Computed properties of Ga3AlSb3As (Amm2)

Ga3AlSb3As was derived from Ga3AlP3As (Amm2; itself made from GaP by substitution) by replacing P by Sb.

How was it computed?
Structure relaxed by PBE in the program VASP. Relaxed separately: the machine-learned potential MACE-MPA-0.

Computing times, on virtual CPUs of a shared server
Method | k-points | One run
PBE (VASP) | 7×4×4 | 3.3 min on 2 CPUs
MACE-MPA-0 | n/a | under 1 s on 1 CPU
One run is the wall time to compute the 8-atom cell from scratch, at fixed geometry with those k-points, plus any analysis of its bands, orbitals and charges, which differs between methods.

Where are the atoms?
The crystal is orthorhombic, Amm2 (No. 38), with a = 4.312 Å, b = 8.640 Å, c = 12.198 Å. Its sites are Al 2a (0, 0, 0.5103); Sb 4d (0, 0.249, 0.3751), 2b (1/2, 0, 0.1249); Ga 2a (0, 0, 0.9988), 4e (1/2, 0.260, 0.2455); As 2b (1/2, 0, 0.6248). Al has 2 As at 2.57 and 2 Sb at 2.71 Å.

What does the calculation predict?
Property | PBE | MACE-MPA-0
Formation energy (eV/atom) | −0.199 | −0.205
Volume per atom (Å³) | 28.40 | 28.17
Bulk modulus (GPa) | n/a | 51

It has no band gap in PBE.

What is known of its stability?
At 0 K, MACE-MPA-0 finds no imaginary vibration in a supercell of 16 atoms.